Relaxed structures: Pt3S2Se4

One point defect at a time was put into Pt3S2Se4: Se-on-S antisite; Se vacancy (site 1 of 2); Pt vacancy (next to 4 S and 2 Se). The perfect cell has 27 atoms. Its lattice was held, and the atoms relaxed.

A neutral Se-on-S antisite in Pt3S2Se4 (C2/m), 27-atom cell, relaxed in PBE+D3(BJ) (VASP):
27
Lattice="5.7442 -5.5516 0.4751 5.7442 5.5516 0.4751 -1.1046 0 7.9563" pbc="T T T"
Pt 5.748 -3.672 0.491
Pt 5.739 0 0.488
Pt 5.748 3.672 0.491
Se 2.201 -1.861 1.234
Se 2.201 1.861 1.234
Se 7.947 0 1.7
S 5.236 -1.829 1.985
S 5.236 1.829 1.985
S 11.006 0 2.42
Pt 1.544 0 2.781
Pt 7.278 -1.844 3.26
Pt 7.278 1.844 3.26
Se 3.703 -3.698 4.047
Se 3.703 3.698 4.047
Se 3.712 0 4.057
Se 6.673 -3.699 4.848
Se 6.632 0 4.845
Se 6.673 3.699 4.848
Pt 3.096 -1.85 5.649
Pt 3.096 1.85 5.649
Pt 8.816 0 6.094
Se -0.506 0 6.405
S 5.125 -1.838 6.957
S 5.125 1.838 6.957
Se 2.443 0 7.21
Se 8.193 -1.843 7.68
Se 8.193 1.843 7.68

A neutral Se vacancy (site 1 of 2) in Pt3S2Se4 (C2/m), 27-atom cell, relaxed in PBE+D3(BJ) (VASP):
26
Lattice="5.7442 -5.5516 0.4751 5.7442 5.5516 0.4751 -1.1046 0 7.9563" pbc="T T T"
Pt 5.732 0 0.489
Se 2.216 -1.834 1.212
Se 2.216 1.834 1.212
Se 7.927 0 1.729
S 5.273 -1.844 1.977
S 5.273 1.844 1.977
S 11.026 0 2.439
Pt 1.567 0 2.789
Pt 7.303 -1.814 3.263
Pt 7.303 1.814 3.263
Se 3.671 -3.724 4.049
Se 3.671 3.724 4.049
Se 3.739 0 4.09
Se 6.679 -3.666 4.837
Se 6.679 3.666 4.837
Pt 3.082 -1.861 5.649
Pt 3.082 1.861 5.649
Pt 8.846 0 6.065
S -0.598 0 6.486
S 5.109 -1.837 6.949
S 5.109 1.837 6.949
Se 2.388 0 7.248
Se 8.186 -1.823 7.648
Se 8.186 1.823 7.648
Pt 4.647 -3.701 8.431
Pt 4.647 3.701 8.431

A neutral Pt vacancy (next to 4 S and 2 Se) in Pt3S2Se4 (C2/m), 27-atom cell, relaxed in PBE+D3(BJ) (VASP):
{"group": "C2/m", "cell": {"a": 11.528, "b": 11.103, "c": 8.033, "beta": 93.18}, "sites": [["Pt", "4g", 0, 0.1641, 0], ["Pt", "4i", 0.166, 0, 0.3318], ["Pt", "8j", 0.1626, 0.3321, 0.3285], ["S", "4i", 0.0253, 0, 0.8063], ["S", "8j", 0.0279, 0.3162, 0.7976], ["Se", "4i", 0.1329, 0.5, 0.5328], ["Se", "4i", 0.1806, 0.5, 0.1235], ["Se", "8j", 0.1328, 0.1664, 0.5404], ["Se", "8j", 0.204, 0.1655, 0.1274]]}
